Relaxed structures: LiAg2Cd

Films of LiAg2Cd with (110) faces were cut to different thicknesses. Each has the bulk's composition, and bare surfaces. The in-plane lattice was held at the bulk's, and all atoms relaxed.

The (110) surface of LiAg2Cd (Fm-3m), 4.6 Å film, relaxed in PBEsol (VASP):
8
Lattice="4.5735 0 0 0 6.4679 0 0 0 15.2868" pbc="T T F"
Li 2.287 0 6.106
Cd 2.287 3.234 6.218
Ag 0 1.73 6.806
Ag 0 4.738 6.806
Ag 2.287 1.504 8.481
Ag 2.287 4.964 8.481
Cd 0 0 9.068
Li 0 3.234 9.18

The (110) surface of LiAg2Cd (Fm-3m), 4.6 Å film, relaxed in PBE (CP2K):
8
Lattice="4.6762 0 0 0 6.6131 0 0 0 15.2868" pbc="T T F"
Li 2.338 0 6.165
Cd 2.338 3.307 6.185
Ag 0 1.707 6.738
Ag 0 4.906 6.738
Ag 2.338 1.6 8.548
Ag 2.338 5.013 8.548
Cd 0 0 9.102
Li 0 3.307 9.121

The (110) surface of LiAg2Cd (Fm-3m), 6.9 Å film, relaxed in PBEsol (VASP):
12
Lattice="4.5735 0 0 0 6.4679 0 0 0 17.5735" pbc="T T F"
Cd 2.287 3.234 6.419
Li 2.287 0 6.477
Ag 0 1.704 6.643
Ag 0 4.763 6.643
Cd 0 0 8.787
Ag 2.287 1.611 8.787
Li 0 3.234 8.787
Ag 2.287 4.857 8.787
Ag 0 1.704 10.931
Ag 0 4.763 10.931
Li 2.287 0 11.097
Cd 2.287 3.234 11.154

The (110) surface of LiAg2Cd (Fm-3m), 6.9 Å film, relaxed in PBE (CP2K):
12
Lattice="4.6762 0 0 0 6.6131 0 0 0 17.5735" pbc="T T F"
Cd 2.338 3.307 6.344
Li 2.338 0 6.482
Ag 0 1.734 6.576
Ag 0 4.879 6.576
Cd 0 0 8.787
Ag 2.338 1.657 8.787
Li 0 3.307 8.787
Ag 2.338 4.956 8.787
Ag 0 1.734 10.997
Ag 0 4.879 10.997
Li 2.338 0 11.092
Cd 2.338 3.307 11.229

The (110) surface of LiAg2Cd (Fm-3m), 9.1 Å film, relaxed in PBEsol (VASP):
16
Lattice="4.5735 0 0 0 6.4679 0 0 0 19.8603" pbc="T T F"
Cd 2.287 3.234 6.105
Li 2.287 0 6.385
Ag 0 1.775 6.75
Ag 0 4.693 6.75
Ag 2.287 1.702 8.58
Ag 2.287 4.766 8.58
Cd 0 0 8.887
Li 0 3.234 9.099
Li 2.287 0 10.761
Cd 2.287 3.234 10.974
Ag 0 1.532 11.28
Ag 0 4.936 11.28
Ag 2.287 1.459 13.11
Ag 2.287 5.009 13.11
Li 0 3.234 13.475
Cd 0 0 13.755

The (110) surface of LiAg2Cd (Fm-3m), 9.1 Å film, relaxed in PBE (CP2K):
16
Lattice="4.6762 0 0 0 6.6131 0 0 0 19.8603" pbc="T T F"
Cd 2.338 3.307 5.964
Li 2.338 0 6.4
Ag 0 1.819 6.662
Ag 0 4.794 6.662
Ag 2.338 1.771 8.562
Ag 2.338 4.843 8.562
Cd 0 0 8.826
Li 0 3.307 9.085
Li 2.338 0 10.775
Cd 2.338 3.307 11.034
Ag 0 1.536 11.298
Ag 0 5.077 11.298
Ag 2.338 1.488 13.198
Ag 2.338 5.125 13.198
Li 0 3.307 13.461
Cd 0 0 13.896
